Relaxed structures: CoCu4Al2

In CoCu4Al2, every Co atom was replaced by Ni or Ir. Each began in the structure of CoCu4Al2, and the atoms and the lattice relaxed within its symmetry.

CoCu4Al2 (R-3m), spin-polarized, relaxed in PBEsol:
{"group": "R-3m", "cell": {"a": 2.638, "c": 42.017}, "sites": [["Al", "6c", 0, 0, 0.288], ["Co", "3a", 0, 0, 0], ["Cu", "6c", 0, 0, 0.143], ["Cu", "6c", 0, 0, 0.4285]]}

CoCu4Al2 (R-3m), spin-polarized, relaxed in HSE06 (doubtful):
{"group": "R-3m", "cell": {"a": 2.68, "c": 43.18}, "sites": [["Al", "6c", 0, 0, 0.2863], ["Co", "3a", 0, 0, 0], ["Cu", "6c", 0, 0, 0.143], ["Cu", "6c", 0, 0, 0.4287]]}

CoCu4Al2 (R-3m), spin-polarized, relaxed in HSEsol (doubtful):
{"group": "R-3m", "cell": {"a": 2.649, "c": 42.575}, "sites": [["Al", "6c", 0, 0, 0.2863], ["Co", "3a", 0, 0, 0], ["Cu", "6c", 0, 0, 0.1431], ["Cu", "6c", 0, 0, 0.429]]}

NiCu4Al2 (R-3m), relaxed in HSE06:
{"group": "R-3m", "cell": {"a": 2.682, "c": 42.446}, "sites": [["Al", "6c", 0, 0, 0.2885], ["Cu", "6c", 0, 0, 0.1426], ["Cu", "6c", 0, 0, 0.4277], ["Ni", "3a", 0, 0, 0]]}

NiCu4Al2 (R-3m), relaxed in HSEsol:
{"group": "R-3m", "cell": {"a": 2.653, "c": 41.948}, "sites": [["Al", "6c", 0, 0, 0.2882], ["Cu", "6c", 0, 0, 0.1428], ["Cu", "6c", 0, 0, 0.4281], ["Ni", "3a", 0, 0, 0]]}

IrCu4Al2 (R-3m), relaxed in HSE06:
{"group": "R-3m", "cell": {"a": 2.751, "c": 42.651}, "sites": [["Al", "6c", 0, 0, 0.2855], ["Cu", "6c", 0, 0, 0.1432], ["Cu", "6c", 0, 0, 0.4293], ["Ir", "3a", 0, 0, 0]]}

IrCu4Al2 (R-3m), relaxed in HSEsol:
{"group": "R-3m", "cell": {"a": 2.725, "c": 42.157}, "sites": [["Al", "6c", 0, 0, 0.285], ["Cu", "6c", 0, 0, 0.1434], ["Cu", "6c", 0, 0, 0.4299], ["Ir", "3a", 0, 0, 0]]}
